Relaxed structures: ZnSnO3

One point defect at a time was put into ZnSnO3: O vacancy (site 1 of 2); Sn vacancy; Zn-on-Sn antisite. The perfect cell has 40 atoms. Its lattice was held, and the atoms relaxed.

A neutral O vacancy (site 1 of 2) in ZnSnO3 (R32), 40-atom cell, relaxed in PBEsol (VASP):
{"group": "C2", "cell": {"a": 11.271, "b": 10.555, "c": 7.721, "beta": 95.15}, "sites": [["O", "2a", 0, 0.3545, 0], ["O", "2a", 0, 0.8529, 0], ["O", "2b", 0, 0.6576, 0.5], ["O", "4c", 0.0737, 0.0738, 0.1492], ["O", "4c", 0.074, 0.9264, 0.6482], ["O", "4c", 0.0749, 0.5749, 0.1469], ["O", "4c", 0.0773, 0.4288, 0.6509], ["O", "4c", 0.1685, 0.1739, 0.8426], ["O", "4c", 0.1742, 0.6756, 0.8472], ["O", "4c", 0.1756, 0.3255, 0.3473], ["O", "4c", 0.1865, 0.8171, 0.354], ["O", "4c", 0.245, 0.1014, 0.4954], ["O", "4c", 0.2495, 0.9046, 0.0026], ["Sn", "4c", 0.1033, 0.5018, 0.8951], ["Sn", "4c", 0.1034, 0.9992, 0.8942], ["Sn", "4c", 0.1283, 0.2449, 0.5915], ["Sn", "4c", 0.149, 0.7517, 0.6024], ["Zn", "4c", 0.1121, 0.5023, 0.389], ["Zn", "4c", 0.1247, 0.9884, 0.3733], ["Zn", "4c", 0.1383, 0.2509, 0.1076], ["Zn", "4c", 0.1426, 0.7497, 0.1132]]}

A neutral Sn vacancy in ZnSnO3 (R32), 40-atom cell, spin-polarized, relaxed in PBEsol (VASP):
{"group": "R3", "cell": {"a": 10.555, "c": 14.223}, "sites": [["O", "9b", 0.0017, 0.6553, 0.0037], ["O", "9b", 0.0073, 0.3546, 0.4985], ["O", "9b", 0.0163, 0.83, 0.8344], ["O", "9b", 0.0253, 0.204, 0.3285], ["O", "9b", 0.1531, 0.0027, 0.0019], ["O", "9b", 0.1687, 0.6893, 0.836], ["O", "9b", 0.1702, 0.1515, 0.5015], ["O", "9b", 0.1707, 0.0085, 0.6607], ["Sn", "3a", 0, 0, 0.5813], ["Sn", "9b", 0.0009, 0.4996, 0.6069], ["Sn", "9b", 0.0051, 0.5008, 0.3967], ["Zn", "3a", 0, 0, 0.1131], ["Zn", "3a", 0, 0, 0.8856], ["Zn", "9b", 0.0033, 0.4979, 0.8972], ["Zn", "9b", 0.0213, 0.5142, 0.1085]]}

A neutral Zn-on-Sn antisite in ZnSnO3 (R32), 40-atom cell, spin-polarized, relaxed in PBEsol (VASP):
{"group": "R3", "cell": {"a": 10.555, "c": 14.223}, "sites": [["O", "9b", 0.0034, 0.3539, 0.5], ["O", "9b", 0.0134, 0.6797, 0.3341], ["O", "9b", 0.0169, 0.8305, 0.8342], ["O", "9b", 0.0195, 0.1852, 0.3318], ["O", "9b", 0.1534, 0.0006, 0.0013], ["O", "9b", 0.1557, 0.144, 0.4982], ["O", "9b", 0.1671, 0.687, 0.8343], ["O", "9b", 0.1681, 0.4898, 0.331], ["Sn", "3a", 0, 0, 0.5952], ["Sn", "9b", 0.0024, 0.5004, 0.3971], ["Sn", "9b", 0.1662, 0.3346, 0.9394], ["Zn", "3a", 0, 0, 0.1122], ["Zn", "3a", 0, 0, 0.3881], ["Zn", "3a", 0, 0, 0.8863], ["Zn", "9b", 0.0033, 0.4998, 0.8937], ["Zn", "9b", 0.0104, 0.5069, 0.111]]}
